Relaxed structures: Sr5Ta4O15

In Sr5Ta4O15, a fraction x of the Ta atoms was replaced by Sb. Every composition used one cell of 24 atoms with 4 of these sites, and the atoms and the lattice relaxed.

Sr5Ta4O15 (P-3m1), unstable to distortion according to a learned potential, relaxed in HSE06 (VASP):
{"group": "P-3m1", "cell": {"a": 5.662, "c": 11.563}, "sites": [["O", "3e", 0, 0.5, 0], ["O", "6i", 0.1652, 0.3305, 0.8081], ["O", "6i", 0.1682, 0.3364, 0.3898], ["Sr", "1a", 0, 0, 0], ["Sr", "2d", "1/3", "2/3", 0.2224], ["Sr", "2d", "1/3", "2/3", 0.5581], ["Ta", "2c", 0, 0, 0.3164], ["Ta", "2d", "1/3", "2/3", 0.8958]]}

Sr5Ta4O15 (P-3m1), unstable to distortion according to a learned potential, relaxed in PBEsol (VASP):
{"group": "P-3m1", "cell": {"a": 5.648, "c": 11.5}, "sites": [["O", "3e", 0, 0.5, 0], ["O", "6i", 0.1643, 0.3286, 0.8068], ["O", "6i", 0.1698, 0.3396, 0.3919], ["Sr", "1a", 0, 0, 0], ["Sr", "2d", "1/3", "2/3", 0.2235], ["Sr", "2d", "1/3", "2/3", 0.5599], ["Ta", "2c", 0, 0, 0.3181], ["Ta", "2d", "1/3", "2/3", 0.8952]]}

Sr5Ta4O15 (P-3m1), unstable to distortion according to a learned potential, relaxed in r2SCAN (VASP):
{"group": "P-3m1", "cell": {"a": 5.671, "c": 11.556}, "sites": [["O", "3e", 0, 0.5, 0], ["O", "6i", 0.165, 0.3301, 0.8073], ["O", "6i", 0.1688, 0.3376, 0.391], ["Sr", "1a", 0, 0, 0], ["Sr", "2d", "1/3", "2/3", 0.222], ["Sr", "2d", "1/3", "2/3", 0.56], ["Ta", "2c", 0, 0, 0.3178], ["Ta", "2d", "1/3", "2/3", 0.8953]]}

Sr5Ta3SbO15 (P3m1), unstable to distortion according to a learned potential, relaxed in PBEsol (VASP):
{"group": "P3m1", "cell": {"a": 5.652, "c": 11.513}, "sites": [["O", "3d", 0.1641, 0.3281, 0.8094], ["O", "3d", 0.1734, 0.3467, 0.3895], ["O", "3d", 0.3261, 0.1631, 0.1938], ["O", "3d", 0.3396, 0.1698, 0.6098], ["O", "3d", 0.5005, 0.0011, 0.0019], ["Sb", "1a", 0, 0, 0.3135], ["Sr", "1a", 0, 0, 0.9983], ["Sr", "1b", "1/3", "2/3", 0.2252], ["Sr", "1b", "1/3", "2/3", 0.5544], ["Sr", "1c", "2/3", "1/3", 0.4385], ["Sr", "1c", "2/3", "1/3", 0.7754], ["Ta", "1a", 0, 0, 0.682], ["Ta", "1b", "1/3", "2/3", 0.8955], ["Ta", "1c", "2/3", "1/3", 0.1041]]}

Sr5Ta3SbO15 (P3m1), unstable to distortion according to a learned potential, relaxed in r2SCAN (VASP):
{"group": "P3m1", "cell": {"a": 5.67, "c": 11.561}, "sites": [["O", "3d", 0.1647, 0.3295, 0.8101], ["O", "3d", 0.1715, 0.3431, 0.3882], ["O", "3d", 0.3264, 0.1632, 0.1939], ["O", "3d", 0.338, 0.169, 0.6105], ["O", "3d", 0.5007, 0.0013, 0.0025], ["Sb", "1a", 0, 0, 0.3123], ["Sr", "1a", 0, 0, 0.9988], ["Sr", "1b", "1/3", "2/3", 0.2245], ["Sr", "1b", "1/3", "2/3", 0.5531], ["Sr", "1c", "2/3", "1/3", 0.4375], ["Sr", "1c", "2/3", "1/3", 0.7766], ["Ta", "1a", 0, 0, 0.682], ["Ta", "1b", "1/3", "2/3", 0.8956], ["Ta", "1c", "2/3", "1/3", 0.1043]]}

Sr5Ta2Sb2O15 (P3m1), unstable to distortion according to a learned potential, relaxed in PBEsol (VASP):
{"group": "P3m1", "cell": {"a": 5.648, "c": 11.52}, "sites": [["O", "3d", 0.0011, 0.5005, 0.0021], ["O", "3d", 0.1626, 0.3251, 0.8104], ["O", "3d", 0.1737, 0.3475, 0.3888], ["O", "3d", 0.3276, 0.1638, 0.1934], ["O", "3d", 0.3377, 0.1689, 0.6087], ["Sb", "1a", 0, 0, 0.3139], ["Sb", "1b", "1/3", "2/3", 0.8985], ["Sr", "1a", 0, 0, 0.9944], ["Sr", "1b", "1/3", "2/3", 0.2252], ["Sr", "1b", "1/3", "2/3", 0.556], ["Sr", "1c", "2/3", "1/3", 0.4395], ["Sr", "1c", "2/3", "1/3", 0.7745], ["Ta", "1a", 0, 0, 0.683], ["Ta", "1c", "2/3", "1/3", 0.1047]]}

Sr5Ta2Sb2O15 (P3m1), unstable to distortion according to a learned potential, relaxed in r2SCAN (VASP):
{"group": "P3m1", "cell": {"a": 5.661, "c": 11.555}, "sites": [["O", "3d", 0.002, 0.501, 0.002], ["O", "3d", 0.1639, 0.3279, 0.8112], ["O", "3d", 0.172, 0.3441, 0.3876], ["O", "3d", 0.3279, 0.1639, 0.1931], ["O", "3d", 0.3363, 0.1682, 0.6096], ["Sb", "1a", 0, 0, 0.3128], ["Sb", "1b", "1/3", "2/3", 0.8989], ["Sr", "1a", 0, 0, 0.9944], ["Sr", "1b", "1/3", "2/3", 0.2244], ["Sr", "1b", "1/3", "2/3", 0.5558], ["Sr", "1c", "2/3", "1/3", 0.4389], ["Sr", "1c", "2/3", "1/3", 0.7762], ["Ta", "1a", 0, 0, 0.6833], ["Ta", "1c", "2/3", "1/3", 0.1047]]}

Sr5TaSb3O15 (P3m1), unstable to distortion according to a learned potential, relaxed in PBEsol (VASP):
{"group": "P3m1", "cell": {"a": 5.658, "c": 11.509}, "sites": [["O", "3d", 0.1637, 0.3275, 0.8085], ["O", "3d", 0.1736, 0.3472, 0.3889], ["O", "3d", 0.3216, 0.1608, 0.1898], ["O", "3d", 0.3479, 0.174, 0.6125], ["O", "3d", 0.5006, 0.0013, 0.9997], ["Sb", "1a", 0, 0, 0.3151], ["Sb", "1a", 0, 0, 0.6859], ["Sb", "1c", "2/3", "1/3", 0.102], ["Sr", "1a", 0, 0, 0.0039], ["Sr", "1b", "1/3", "2/3", 0.225], ["Sr", "1b", "1/3", "2/3", 0.5567], ["Sr", "1c", "2/3", "1/3", 0.4426], ["Sr", "1c", "2/3", "1/3", 0.7749], ["Ta", "1b", "1/3", "2/3", 0.8956]]}

Sr5Sb4O15 (P-3m1), unstable to distortion according to a learned potential, relaxed in PBEsol (VASP):
{"group": "P-3m1", "cell": {"a": 5.666, "c": 11.492}, "sites": [["O", "3e", 0, 0.5, 0], ["O", "6i", 0.1614, 0.3229, 0.8092], ["O", "6i", 0.1736, 0.3473, 0.389], ["Sb", "2c", 0, 0, 0.3153], ["Sb", "2d", "1/3", "2/3", 0.8969], ["Sr", "1a", 0, 0, 0], ["Sr", "2d", "1/3", "2/3", 0.2244], ["Sr", "2d", "1/3", "2/3", 0.5581]]}

Sr5Sb4O15 (P-3m1), unstable to distortion according to a learned potential, relaxed in r2SCAN (VASP):
{"group": "P-3m1", "cell": {"a": 5.663, "c": 11.516}, "sites": [["O", "3e", 0, 0.5, 0], ["O", "6i", 0.1624, 0.3249, 0.8101], ["O", "6i", 0.1721, 0.3442, 0.3875], ["Sb", "2c", 0, 0, 0.3138], ["Sb", "2d", "1/3", "2/3", 0.8975], ["Sr", "1a", 0, 0, 0], ["Sr", "2d", "1/3", "2/3", 0.2238], ["Sr", "2d", "1/3", "2/3", 0.5579]]}
